Computed properties of Ga5AlB2N8 (I-4)

This crystal was built from Ga5AlB2P8 (I-4; itself made from GaP by substitution) by replacing P by N.

How was it computed?
Our DFT code relaxed the cell in HSE06, with our DFT code's soft PAW datasets, plane waves to 420 eV, Gaussian smearing of 0.02 eV, and energies, forces and stresses corrected to twice the k-points along each axis by r2SCAN's change. That geometry also served for the hybrid DD-r2SCANH+SOC (our DFT code). A copy was also relaxed with r2SCAN (our DFT code).

Computing times, on virtual CPUs of a shared AMD EPYC server
Method | k-points | One run
HSE06 (our DFT code) | 4×4×4 | 52 s on 2 CPUs
r2SCAN (our DFT code) | 6×6×6 | 54 s on 1 CPU
SCAN (VASP) | 6×6×6 | not given
TASK (VASP) | 6×6×6 | not given
DD-r2SCANH+SOC (our DFT code) | 3×3×3 | 2.4 min on 4 CPUs
One run is the wall time to compute the 16-atom cell from scratch, at fixed geometry with those k-points, plus any analysis of its bands, orbitals and charges, which differs between methods. One run of DD-r2SCANH+SOC (our DFT code) leaves out the run for its permittivity. Semilocal runs correct the energies, forces and stresses of HSE06 (our DFT code) for a coarse k-mesh, and a single run's time leaves them out.

DD-r2SCANH is a dielectric-dependent global hybrid on r2SCAN, whose share of exact exchange is 1/ε∞. By the cell's electronic permittivity in r2SCAN, 1/ε∞ is 18.9%. The HSE06 k-mesh is coarse, which can put its gap about 0.05 eV off.

What does the calculation predict?
Property | Method and value
Band gap (eV) | HSE06 gives 4.21, r2SCAN gives 3.31, DD-r2SCANH+SOC gives 4.76
Formation energy (eV/atom) | HSE06 gives −0.669, r2SCAN gives −0.762
Volume per atom (Å³) | HSE06 gives 9.62, r2SCAN gives 9.66
Harmonic-mean electron mass (m_e) | r2SCAN gives 0.273

In HSE06 the gap is direct.

What is known of its stability?
At 0 K, HSE06 finds no imaginary vibration at the zone centre.

Where are the atoms?
The crystal is tetragonal (I-4). Its primitive cell in fractional coordinates:
a, b, c = 4.268, 4.268, 8.974 Å; α, β, γ = 103.76°, 76.24°, 90°
B 0.8761 0.6239 0.2478
B 0.6239 0.8761 0.7522
Al 0.5 0.5 0
N 0.0423 0.9034 0.359
N 0.5987 0.4555 0.359
N 0.9034 0.5987 0.641
N 0.3602 0.7144 0.8658
N 0.7144 0.774 0.1342
N 0.4555 0.0423 0.641
N 0.774 0.1514 0.8658
N 0.1514 0.3602 0.1342
Ga 0 0 0
Ga 0.2504 0.7496 0.4993
Ga 0.378 0.122 0.2439
Ga 0.7496 0.2504 0.5007
Ga 0.122 0.378 0.7561